Relaxed structures: CsRb3S2

In CsRb3S2, every Rb atom was replaced by Li, Na or K. Each began in the structure of CsRb3S2, and the atoms and the lattice relaxed within its symmetry.

CsRb3S2 (P-4m2), relaxed in PBEsol (GPAW):
{"group": "P-4m2", "cell": {"a": 5.497, "c": 7.773}, "sites": [["Cs", "1a", 0, 0, 0], ["Rb", "1b", 0.5, 0.5, 0], ["Rb", "1c", 0.5, 0.5, 0.5], ["Rb", "1d", 0, 0, 0.5], ["S", "2g", 0, 0.5, 0.2569]]}

CsRb3S2 (P-4m2), relaxed in vdW-DF-C09 (SIESTA):
{"group": "P-4m2", "cell": {"a": 5.461, "c": 7.725}, "sites": [["Cs", "1a", 0, 0, 0], ["Rb", "1b", 0.5, 0.5, 0], ["Rb", "1c", 0.5, 0.5, 0.5], ["Rb", "1d", 0, 0, 0.5], ["S", "2g", 0, 0.5, 0.2565]]}

CsLi3S2 (P-4m2), unstable to distortion according to a learned potential, relaxed in r2SCAN (VASP):
{"group": "P-4m2", "cell": {"a": 4.617, "c": 6.667}, "sites": [["Cs", "1a", 0, 0, 0], ["Li", "1b", 0.5, 0.5, 0], ["Li", "1c", 0.5, 0.5, 0.5], ["Li", "1d", 0, 0, 0.5], ["S", "2g", 0, 0.5, 0.3203]]}

CsLi3S2 (P-4m2), unstable to distortion according to a learned potential, relaxed in HSE06 (VASP):
{"group": "P-4m2", "cell": {"a": 4.613, "c": 6.639}, "sites": [["Cs", "1a", 0, 0, 0], ["Li", "1b", 0.5, 0.5, 0], ["Li", "1c", 0.5, 0.5, 0.5], ["Li", "1d", 0, 0, 0.5], ["S", "2g", 0, 0.5, 0.3184]]}

CsNa3S2 (P-4m2), unstable to distortion according to a learned potential, relaxed in r2SCAN (VASP):
{"group": "P-4m2", "cell": {"a": 4.974, "c": 7.067}, "sites": [["Cs", "1a", 0, 0, 0], ["Na", "1b", 0.5, 0.5, 0], ["Na", "1c", 0.5, 0.5, 0.5], ["Na", "1d", 0, 0, 0.5], ["S", "2g", 0, 0.5, 0.2929]]}

CsNa3S2 (P-4m2), unstable to distortion according to a learned potential, relaxed in HSE06 (VASP):
{"group": "P-4m2", "cell": {"a": 4.988, "c": 7.073}, "sites": [["Cs", "1a", 0, 0, 0], ["Na", "1b", 0.5, 0.5, 0], ["Na", "1c", 0.5, 0.5, 0.5], ["Na", "1d", 0, 0, 0.5], ["S", "2g", 0, 0.5, 0.2898]]}

CsK3S2 (P-4m2), relaxed in PBEsol (GPAW):
{"group": "P-4m2", "cell": {"a": 5.321, "c": 7.523}, "sites": [["Cs", "1a", 0, 0, 0], ["K", "1b", 0.5, 0.5, 0], ["K", "1c", 0.5, 0.5, 0.5], ["K", "1d", 0, 0, 0.5], ["S", "2g", 0, 0.5, 0.2651]]}

CsK3S2 (P-4m2), relaxed in vdW-DF-C09 (SIESTA):
{"group": "P-4m2", "cell": {"a": 5.31, "c": 7.509}, "sites": [["Cs", "1a", 0, 0, 0], ["K", "1b", 0.5, 0.5, 0], ["K", "1c", 0.5, 0.5, 0.5], ["K", "1d", 0, 0, 0.5], ["S", "2g", 0, 0.5, 0.2647]]}

CsK3S2 (P-4m2), held on the lattice of CsRb3S2, relaxed in PBEsol (GPAW):
{"group": "P-4m2", "cell": {"a": 5.497, "c": 7.773}, "sites": [["Cs", "1a", 0, 0, 0], ["K", "1b", 0.5, 0.5, 0], ["K", "1c", 0.5, 0.5, 0.5], ["K", "1d", 0, 0, 0.5], ["S", "2g", 0, 0.5, 0.2635]]}

CsK3S2 (P-4m2), held on the lattice of CsRb3S2, relaxed in r2SCAN (VASP):
{"group": "P-4m2", "cell": {"a": 5.574, "c": 7.882}, "sites": [["Cs", "1a", 0, 0, 0], ["K", "1b", 0.5, 0.5, 0], ["K", "1c", 0.5, 0.5, 0.5], ["K", "1d", 0, 0, 0.5], ["S", "2g", 0, 0.5, 0.265]]}

CsK3S2 (P-4m2), held on the lattice of CsRb3S2, relaxed in HSE06 (VASP):
{"group": "P-4m2", "cell": {"a": 5.579, "c": 7.893}, "sites": [["Cs", "1a", 0, 0, 0], ["K", "1b", 0.5, 0.5, 0], ["K", "1c", 0.5, 0.5, 0.5], ["K", "1d", 0, 0, 0.5], ["S", "2g", 0, 0.5, 0.2636]]}
